Computed properties of Pd3Co2AgIn2 (R3m)

This crystal was modelled from Pd3Au2AgIn2 (R3m; itself made from Pd2AuIn by substitution) by replacing Au by Co.

How was it computed?
The geometry is from r2SCAN (our DFT code, 500 eV cutoff) under symmetry constraints. Values from the hybrid HSE06 (our DFT code) and PBEsol (our DFT code) follow a separate relaxation.

Computing times, on virtual CPUs of a shared AMD EPYC server
Method | k-points | One run
r2SCAN (our DFT code) | 11×11×11 | 3.5 min on 6 CPUs
r2SCAN (VASP) | 11×11×11 | not given
PBEsol (our DFT code) | 11×11×11 | 2.6 min on 2 CPUs
r2SCAN (our DFT code, second run) | 11×11×11 | 3 min on 6 CPUs
HISS (our DFT code) | 9×9×9 | 2.7 min on 16 CPUs
HSE06 (our DFT code) | 9×9×9 | 3 min on 16 CPUs
PBEsol+DMFT (w2dynamics) | 10×10×10 | not given
One run is the wall time to compute the 8-atom cell from scratch, at fixed geometry with those k-points, plus any analysis of its bands, orbitals and charges, which differs between methods. DMFT's k-points and times are for primitive cells, which can have fewer atoms, and one run covers its bands and all the iterations of its loop.

A machine-learned potential finds that this structure, once disturbed, distorts and gains at least 32 meV per atom. r2SCAN tends to overstate a metal's moments. HSE06 tends to make a metal's bands too wide and its moments too large, so a GGA is often nearer to measurement. The density of states is a broadened average over interpolated bands, and can be 20% or more from the value at the Fermi level itself. Bulk Pd3Co2AgIn2 was computed with parallel spins. At its relaxed geometry under PBEsol, the lower of two antiparallel starts ends within 15 meV per magnetic atom, so the true order is left open. That test may not hold for r2SCAN, which finds much larger moments.

What does the calculation predict?
Property | r2SCAN | HSE06 | PBEsol
Formation energy (eV/atom) | −0.119 | n/a | −0.026
Spin moment per atom (μB) | 0.51 | 0.64 | 0.42
Volume per atom (Å³) | 15.82 | n/a | 15.20
Density of states at E_F (states/eV per atom) | 0.50 | 0.31 | 1.51

It has no band gap in r2SCAN. It has none in HISS or HSE06 either. In VASP, r2SCAN gives a density of states at E_F of 0.94 states/eV per atom. Dynamical mean-field theory (PBEsol+DMFT in w2dynamics; U = 7.3 eV and J = 0.88 eV on Co d; U = 5.1 eV and J = 0.7 eV on Pd d) describes the paramagnet at 600 K. Such results depend on U and J. The paramagnet is a metal whose quasiparticles are damped, so its mass enhancement is rough. It has a mass enhancement of 2.5 and unscreened d moments of up to 1.9 μB.

What is known of its stability?
At 0 K, the machine-learned potential SevenNet-0 finds almost no stiffness against one strain.

Where are the atoms?
The crystal is trigonal (R3m). Its primitive cell in extended XYZ format, in Å:
8
Lattice="-4.4796 0 0 2.2398 -3.8794 0 2.2398 1.2931 7.2805" pbc="T T T"
Pd 2.24 -1.293 6.398
Pd 0 -2.586 4.504
Pd -2.24 -1.293 0.959
Ag 0 0 2.697
In 0 -2.586 7.209
In 2.24 -1.293 3.716
Co 0 0 5.503
Co 0 -2.586 1.775